CuMn2InS4 (I-42m)

CuMn2InS4 was modelled from CuMn2InSe4 (I-42m) by replacing Se by S.

Method
Our DFT code relaxed the cell in HSE06, with our DFT code's soft PAW datasets, plane waves to 420 eV, Gaussian smearing of 0.02 eV. A copy was also relaxed with r2SCAN (our DFT code) and the machine-learned potential SevenNet-0.

Computing times, on virtual CPUs of a shared AMD EPYC server
Method | k-points | One run
HSE06 (our DFT code) | 6×6×6 | 1.8 min on 8 CPUs
r2SCAN (our DFT code) | 6×6×6 | 2.1 min on 1 CPU
MS-PBEl (VASP) | 6×6×6 | not given
r2SCAN+rVV10 (VASP) | 6×6×6 | not given
r2SCANh (our DFT code) | 4×4×4 | 2.2 min on 4 CPUs
SevenNet-0 | n/a | under 1 s on 1 CPU
PBEsol+DMFT (w2dynamics) | 6×6×6 | not given
One run is the wall time to compute the 8-atom cell from scratch, at fixed geometry with those k-points, plus any analysis of its bands, orbitals and charges, which differs between methods. DMFT's k-points and times are for primitive cells, which can have fewer atoms, and one run covers its bands and all the iterations of its loop.

The formation energy's elemental references include antiferromagnetic fcc Mn and the S8 molecule. Bulk CuMn2InS4 was computed with one antiparallel order, which can lower its symmetry. At its relaxed geometry under PBEsol, the parallel order ends about 295 meV per magnetic atom higher, and no other order was tried.

Structure
data_CuMn2InS4
_symmetry_space_group_name_H-M 'I-42m'
_symmetry_Int_Tables_number 121
_cell_length_a 5.578
_cell_length_b 5.578
_cell_length_c 11.233
_cell_angle_alpha 90
_cell_angle_beta 90
_cell_angle_gamma 90
loop_
_atom_site_label
_atom_site_fract_x
_atom_site_fract_y
_atom_site_fract_z
Mn1 0 0.5 0.25
Cu1 0 0 0
S1 0.2593 0.2593 0.3762
In1 0 0 0.5

Stability
At 0 K, SevenNet-0 finds no imaginary vibration in a supercell of 64 atoms.

Properties
Property | Method and value
Band gap (eV) | HSE06 gives 2.39, r2SCAN gives 1.53
Formation energy (eV/atom) | HSE06 gives −0.922, r2SCAN gives −0.909, SevenNet-0 gives −0.531
Volume per atom (Å³) | HSE06 gives 21.85, r2SCAN gives 21.20, SevenNet-0 gives 21.78
Bulk modulus (GPa) | SevenNet-0 gives 56
Harmonic-mean electron mass (m_e) | HSE06 gives 0.285, r2SCAN gives 0.347
Harmonic-mean hole mass (m_e) | HSE06 gives 1.50

In HSE06 the gap is direct. PBEsol in our DFT code disagrees on the harmonic-mean hole mass, giving 2.28 m_e. Dynamical mean-field theory (PBEsol+DMFT in w2dynamics; U = 6 eV and J = 0.76 eV on Mn d; a static U of 3 eV on S p) describes the paramagnet at 600 K. Such results depend on U and J, and a gap is typically 0.6 eV off. The paramagnet is an insulator, whose gap is set by a wide band with few states. It has a gap of about 1.4 eV and unscreened d moments of up to 4.8 μB.